Relaxed structures: Mg3ZnO4

The amount of F in Mg3ZnO4 was varied, by putting it in place of one O atom (site 4 of 8) in cells of 32 and 16 atoms. In each cell the atoms and the lattice relaxed.

Mg3ZnO4 (Cm), relaxed in r2SCAN (VASP):
{"group": "Cm", "cell": {"a": 10.369, "b": 3.477, "c": 10.372, "beta": 109.08}, "sites": [["Mg", "2a", 0.0225, 0, 0.6448], ["Mg", "2a", 0.2278, 0, 0.1037], ["Mg", "2a", 0.2308, 0.5, 0.6047], ["Mg", "2a", 0.2707, 0, 0.3977], ["Mg", "2a", 0.4778, 0.5, 0.3537], ["Mg", "2a", 0.4803, 0, 0.8546], ["O", "2a", 0.1037, 0, 0.2313], ["O", "2a", 0.1045, 0.5, 0.7267], ["O", "2a", 0.1457, 0.5, 0.0212], ["O", "2a", 0.1462, 0, 0.5207], ["O", "2a", 0.3538, 0, 0.9784], ["O", "2a", 0.3544, 0.5, 0.4798], ["O", "2a", 0.3918, 0, 0.273], ["O", "2a", 0.4002, 0.5, 0.7688], ["Zn", "2a", 0.0193, 0.5, 0.147], ["Zn", "2a", 0.2706, 0.5, 0.8938]]}

F substituting for O (site 4 of 8) in Mg3ZnO4 (Cm), 6.25% F, relaxed in r2SCAN (VASP):
32
Lattice="-5.2038 1.7559 0.0187 0.001 7.0267 0.0029 -1.9035 -1.761 -9.863" pbc="T T T"
O -5.585 1.76 -9.588
O -5.604 5.256 -9.572
Zn -5.069 0 -8.774
Zn -5.054 3.5 -8.758
Mg -2.168 -0.008 -8.413
Mg -2.166 3.516 -8.41
O -1.635 1.751 -7.569
O -1.633 5.27 -7.564
O -3.886 0.001 -7.143
O -3.88 3.508 -7.134
Mg -3.316 1.755 -6.371
Mg -3.32 5.266 -6.364
Mg -5.611 3.518 -5.953
Mg -5.611 7.019 -5.953
O -5.034 1.752 -5.102
O -5.028 5.27 -5.134
O -2.127 1.762 -4.741
O -2.138 5.261 -4.731
Mg -1.58 -0.007 -4.019
Mg -1.525 3.517 -3.943
Mg -3.779 1.759 -3.513
Mg -3.832 5.263 -3.499
O -3.23 3.493 -2.677
O -3.186 7.043 -2.672
F -5.597 1.746 -2.402
O -5.55 5.273 -2.311
Zn -4.851 3.664 -1.342
Zn -4.857 6.87 -1.338
Mg -2.027 3.507 -1.015
Mg -2.07 7.032 -0.957
O -1.374 1.735 -0.25
O -1.378 5.292 -0.251

F substituting for O (site 4 of 8) in Mg3ZnO4 (Cm), 6.25% F, relaxed in PBEsol (VASP):
32
Lattice="-5.2171 1.7617 0.0194 0.0001 7.0471 0.0015 -1.9063 -1.764 -9.8821" pbc="T T T"
O -5.591 1.769 -9.602
O -5.613 5.276 -9.59
Zn -5.079 0.004 -8.791
Zn -5.066 3.517 -8.774
Mg -2.17 -0.006 -8.433
Mg -2.17 3.528 -8.431
O -1.639 1.758 -7.589
O -1.637 5.287 -7.584
O -3.898 0.001 -7.163
O -3.893 3.519 -7.155
Mg -3.328 1.761 -6.387
Mg -3.332 5.282 -6.38
Mg -5.628 3.528 -5.968
Mg -5.628 7.039 -5.968
O -5.049 1.758 -5.113
O -5.042 5.285 -5.144
O -2.137 1.768 -4.75
O -2.146 5.274 -4.741
Mg -1.587 -0.006 -4.028
Mg -1.53 3.526 -3.95
Mg -3.795 1.764 -3.514
Mg -3.843 5.279 -3.503
O -3.24 3.503 -2.676
O -3.198 7.064 -2.675
F -5.61 1.753 -2.4
O -5.561 5.29 -2.31
Zn -4.853 3.687 -1.337
Zn -4.866 6.887 -1.337
Mg -2.028 3.518 -1.013
Mg -2.07 7.054 -0.96
O -1.37 1.741 -0.255
O -1.378 5.308 -0.256

F substituting for O (site 4 of 8) in Mg3ZnO4 (Cm), 12.5% F, relaxed in r2SCAN (VASP):
16
Lattice="0 -3.5133 0 -5.2389 1.7566 -0.026 -1.9998 1.7566 -10.0111" pbc="T T T"
O -5.603 1.757 -9.636
Zn -5.123 0 -8.888
Mg -2.225 0 -8.526
O -1.71 -1.757 -7.663
O -3.968 0 -7.254
Mg -3.41 1.757 -6.491
Mg -5.716 0 -6.098
O -5.143 1.757 -5.237
O -2.241 -1.757 -4.858
Mg -1.679 0 -4.131
Mg -3.909 -1.757 -3.598
O -3.273 0 -2.771
F -0.53 0 -2.558
Zn -4.774 0 -1.27
Mg -2.043 0 -1.015
O -1.323 -1.757 -0.275

F substituting for O (site 4 of 8) in Mg3ZnO4 (Cm), 12.5% F, relaxed in PBEsol (VASP):
16
Lattice="0 -3.527 0 -5.2502 1.7635 -0.0243 -2.0008 1.7635 -10.0202" pbc="T T T"
O -5.609 1.764 -9.651
Zn -5.141 0 -8.893
Mg -2.23 0 -8.539
O -1.712 -1.764 -7.676
O -3.976 0 -7.266
Mg -3.419 1.764 -6.499
Mg -5.728 0 -6.103
O -5.155 1.764 -5.24
O -2.247 -1.764 -4.858
Mg -1.682 0 -4.133
Mg -3.918 -1.764 -3.597
O -3.286 0 -2.758
F -0.522 0 -2.548
Zn -4.78 0 -1.274
Mg -2.041 0 -1.009
O -1.311 -1.764 -0.287
